Relaxed structures: CO2

In CO2, every O atom was replaced by S, Se or Te. Each began in the structure of CO2, and the atoms and the lattice relaxed within its symmetry.

CO2 (R-3c), relaxed in rVV10:
{"group": "R-3c", "cell": {"a": 9.794, "c": 12.101}, "sites": [["C", "6b", 0, 0, 0], ["C", "18e", 0, 0.2527, 0.75], ["O", "12c", 0, 0, 0.0968], ["O", "36f", 0.0172, 0.4775, 0.3784]]}

CO2 (R-3c), relaxed in r2SCAN+rVV10:
{"group": "R-3c", "cell": {"a": 9.67, "c": 11.965}, "sites": [["C", "6b", 0, 0, 0], ["C", "18e", 0, 0.253, 0.75], ["O", "12c", 0, 0, 0.0969], ["O", "36f", 0.0168, 0.4774, 0.3785]]}

CS2 (R-3c), relaxed in r2SCAN+D3(BJ):
{"group": "R-3c", "cell": {"a": 11.978, "c": 15.197}, "sites": [["C", "6b", 0, 0, 0], ["C", "18e", 0, 0.2515, 0.75], ["S", "12c", 0, 0, 0.102], ["S", "36f", 0.014, 0.4833, 0.374]]}

CS2 (R-3c), relaxed in rVV10:
{"group": "R-3c", "cell": {"a": 11.804, "c": 15.04}, "sites": [["C", "6b", 0, 0, 0], ["C", "18e", 0, 0.2502, 0.75], ["S", "12c", 0, 0, 0.1039], ["S", "36f", 0.014, 0.4862, 0.373]]}

CS2 (R-3c), relaxed in r2SCAN+rVV10:
{"group": "R-3c", "cell": {"a": 11.898, "c": 15.09}, "sites": [["C", "6b", 0, 0, 0], ["C", "18e", 0, 0.2517, 0.75], ["S", "12c", 0, 0, 0.1027], ["S", "36f", 0.0133, 0.4837, 0.374]]}

CSe2 (R-3c), relaxed in r2SCAN+D3(BJ):
{"group": "R-3c", "cell": {"a": 12.429, "c": 15.847}, "sites": [["C", "6b", 0, 0, 0], ["C", "18e", 0, 0.2514, 0.75], ["Se", "12c", 0, 0, 0.1066], ["Se", "36f", 0.0107, 0.4872, 0.3727]]}

CSe2 (R-3c), relaxed in rVV10:
{"group": "R-3c", "cell": {"a": 12.226, "c": 15.766}, "sites": [["C", "6b", 0, 0, 0], ["C", "18e", 0, 0.2501, 0.75], ["Se", "12c", 0, 0, 0.1085], ["Se", "36f", 0.0104, 0.4912, 0.3716]]}

CTe2 (R-3c), relaxed in r2SCAN+D3(BJ):
{"group": "R-3c", "cell": {"a": 13.091, "c": 16.807}, "sites": [["C", "6b", 0, 0, 0], ["C", "18e", 0, 0.2509, 0.75], ["Te", "12c", 0, 0, 0.113], ["Te", "36f", 0.0073, 0.4946, 0.3712]]}

CTe2 (R-3c), relaxed in rVV10:
{"group": "R-3c", "cell": {"a": 12.905, "c": 16.659}, "sites": [["C", "6b", 0, 0, 0], ["C", "18e", 0, 0.2509, 0.75], ["Te", "12c", 0, 0, 0.1154], ["Te", "36f", 0.0068, 0.4986, 0.3701]]}

CTe2 (R-3c), relaxed in r2SCAN+rVV10:
{"group": "R-3c", "cell": {"a": 13.002, "c": 16.622}, "sites": [["C", "6b", 0, 0, 0], ["C", "18e", 0, 0.2515, 0.75], ["Te", "12c", 0, 0, 0.1143], ["Te", "36f", 0.0063, 0.4951, 0.3711]]}
